Monoclinic La2In2N3F3 from first principles

This crystal was built from La2Y2N3F3 (Pm; itself made from La2O3 by substitution) by replacing Y by In.

How was it computed?
Structure relaxed by r2SCAN in the program VASP. Also run on that structure: BLYP (Quantum ESPRESSO). Relaxed separately: PBEsol (VASP) and the machine-learned potential SevenNet-l3i5+D3(BJ).

Computing times, on virtual CPUs of a shared Intel Xeon server
Method | k-points | One run
r2SCAN (VASP) | 4×7×4 | not given
PBEsol (VASP) | 4×7×4 | not given
BLYP (Quantum ESPRESSO) | 4×7×4 | 7.3 min on 2 CPUs
SevenNet-l3i5+D3(BJ) | n/a | under 1 s on 1 CPU
One run is the wall time to compute the 10-atom cell from scratch, at fixed geometry with those k-points, plus any analysis of its bands, orbitals and charges, which differs between methods.

Where are the atoms?
The crystal is monoclinic (Pm). Its primitive cell in extended XYZ format, in Å:
10
Lattice="5.6892 0 0.0906 0 3.735 0 0.095 0 7.6034" pbc="T T T"
N 4.056 1.867 6.061
N 5.548 0 0.452
N 2.211 1.867 1.15
F 1.788 0 5.158
F 3.841 0 3.143
F 0.412 1.867 3.714
In 4.159 0 5.217
In 4.227 1.867 0.691
La 1.268 1.867 6.68
La 1.363 0 2.403

What is known of its stability?
At 0 K, SevenNet-l3i5+D3(BJ) finds it unstable against strain.

What does the calculation predict?
Property | r2SCAN | PBEsol | SevenNet-l3i5+D3(BJ) | BLYP
Band gap (eV) | 1.76 | 1.39 | n/a | 1.45
Formation energy (eV/atom) | −1.939 | −1.738 | −1.776 | n/a
Volume per atom (Å³) | 16.15 | 15.90 | 16.08 | n/a
Harmonic-mean electron mass (m_e) | 0.391 | 0.368 | n/a | n/a
Harmonic-mean hole mass (m_e) | n/a | 2.60 | n/a | n/a

In r2SCAN the gap is nearly direct; the valence edge is mainly N p.